Trigonal MgMn4O5 from first principles

The starting structure is that of MgZn4O5 (P3m1), with Zn replaced by Mn.

VASP relaxed the atoms and the lattice in PBE+U, with PBE PAW potentials (O, Mg, Mn_pv), a 520 eV cutoff, Gaussian smearing of 0.05 eV, U = 3.9 eV on Mn d and 8×8×1 k-points along the computed cell's own vectors. r2SCAN was run once at that geometry, with no U, from the same starting spins. The spins are collinear and spin–orbit coupling is left out, so no moment has an orbital part. An atom's moment is the part within a sphere round it, so the atoms' moments needn't add up to the cell's. In a test, such moments on V to Ni lay typically 0.2 to 0.4 μB from measured ordered moments. In a test, a search of spin orders like the one below ended with antiparallel spins for three in four known antiferromagnets, and with parallel ones for seven in eight ferromagnets.

Computing times, on virtual CPUs of a shared Intel Xeon server
Method | k-points | Work | Runs | Total CPU time
PBE+U (VASP) | 8×8×1 | 1 cell of 20 atoms, relaxed | 7 | 62 min
r2SCAN (VASP) | 8×8×1 | 1 cell of 20 atoms, fixed geometry | 1 | 35 min
A total includes any relaxation, mostly from another method's geometry, and further runs for band edges, spin states, other properties or references, whose cells and meshes can differ.

The PBE+U formation energy is against the pure elements, each relaxed by the same method but with no U on Mn. It includes the fitted corrections of Wang et al. (2021) that the Materials Project uses: −0.687 eV for each O and −1.668 eV for each Mn. In a test on known compounds, such values lay typically 0.05 eV per atom from measured enthalpies, and over 0.18 in one case of ten. It doesn't show whether the crystal is stable against other compounds.

The crystal is trigonal (P3m1). Its 20-atom cell in fractional coordinates:
a, b, c = 3.433, 3.433, 26.909 Å; α, β, γ = 90°, 90°, 120°
O 0 0 0.9027
O 0 0 0.7001
O 0 0 0.4974
O 0 0 0.2946
O 0 0 0.0986
O 0.3333 0.6667 0.8014
O 0.3333 0.6667 0.5987
O 0.3333 0.6667 0.3959
O 0.3333 0.6667 0.201
O 0.3333 0.6667 0.005
Mg 0.3333 0.6667 0.2746
Mg 0.3333 0.6667 0.0786
Mn 0 0 0.9801
Mn 0 0 0.7774
Mn 0 0 0.5746
Mn 0 0 0.3724
Mn 0 0 0.1765
Mn 0.3333 0.6667 0.8787
Mn 0.3333 0.6667 0.676
Mn 0.3333 0.6667 0.4732

Spin moments in μB, in the same order of atoms:
PBE+U: −0.05 −0.05 −0.05 0.02 −0.02 0.05 0.05 0.05 −0.08 0.07 0.00 0.00 4.57 4.56 4.56 4.57 −4.58 −4.56 −4.56 −4.56
r2SCAN: −0.08 −0.09 −0.08 0.04 −0.04 0.08 0.08 0.09 −0.14 0.12 0.00 0.00 4.46 4.44 4.44 4.45 −4.48 −4.44 −4.43 −4.43

Net spin moment of the 20-atom cell: PBE+U gives 0.00 μB, r2SCAN gives 0.04 μB
Formation energy: PBE+U gives −2.147 eV/atom
Volume: PBE+U gives 13.73 Å³ per atom

In PBE+U the state given has antiparallel spins that cancel, and a gap at the computed k-points. Its spins started with sizes of 5 μB on Mn. The crystal was first relaxed from a start with parallel spins, and two other patterns of signs were then tried at that geometry. The lower lay 52 meV per atom of Mn below the first state, so it was relaxed in its turn and is the one given. The first had parallel spins, with a net moment of 40.00 μB for this cell. An order that wasn't tried may lie lower. The relaxation kept the symmetry of the atoms and their starting spins. Any distortions of under 0.02 Å were then averaged out.